Hexagonal La4NiOS6 from first principles

La4NiOS6 was modelled from La4MnOS6 (P63mc) by replacing Mn by Ni.

We optimised the atoms and lattice with plane-wave PBE, keeping the symmetry. We then ran the hybrid HSEsol on the result. For comparison we relaxed it with the machine-learned potential PET-OMat-S.

Computing times, on virtual CPUs of a shared Intel Xeon (Granite Rapids) server
Method | k-points | One run
PBE | 3×3×3 | 2 min on 6 CPUs
HSEsol | 2×2×2 | 17 min on 2 CPUs
PET-OMat-S | n/a | 1.7 s on 1 CPU
One run is the wall time to compute the 24-atom cell from scratch, at fixed geometry with those k-points, plus any analysis of its bands, orbitals and charges, which differs between methods.

The formation energy's elemental references include the S8 molecule. Bulk La4NiOS6 was computed with parallel spins. At its relaxed geometry under PBE, one antiparallel start ends within 15 meV per magnetic atom, so the true order is left open.

{"space_group": "P63mc (No. 186)", "abc_angstrom": [9.458, 9.458, 6.8], "angles": [90, 90, 120], "sites": [["O", "2b", 0.6667, 0.3333, 0.055], ["S", "6c", 0.5298, 0.0596, 0.4583], ["S", "6c", 0.1145, 0.2289, 0.2857], ["Ni", "2a", 0, 0, 0.0199], ["La", "2b", 0.3333, 0.6667, 0.2106], ["La", "6c", 0.3912, 0.1956, 0.1766]]}

Ni has 6 S at 2.46 to 2.60 Å.

Property | PBE | HSEsol | PET-OMat-S
Band gap (eV) | 0.70 | 2.45 | n/a
Formation energy (eV/atom) | −2.051 | n/a | n/a
Spin moment per atom (μB) | 0.17 | 0.17 | n/a
Volume per atom (Å³) | 21.95 | n/a | 21.87
Highest TO phonon at Γ (cm⁻¹) | 361 | n/a | 362

In PBE the valence edge is mainly S p; the conduction edge is mainly Ni d.

At 0 K, PBE finds no imaginary vibration at the zone centre, though PET-OMat-S finds a vibration that is very soft or unstable.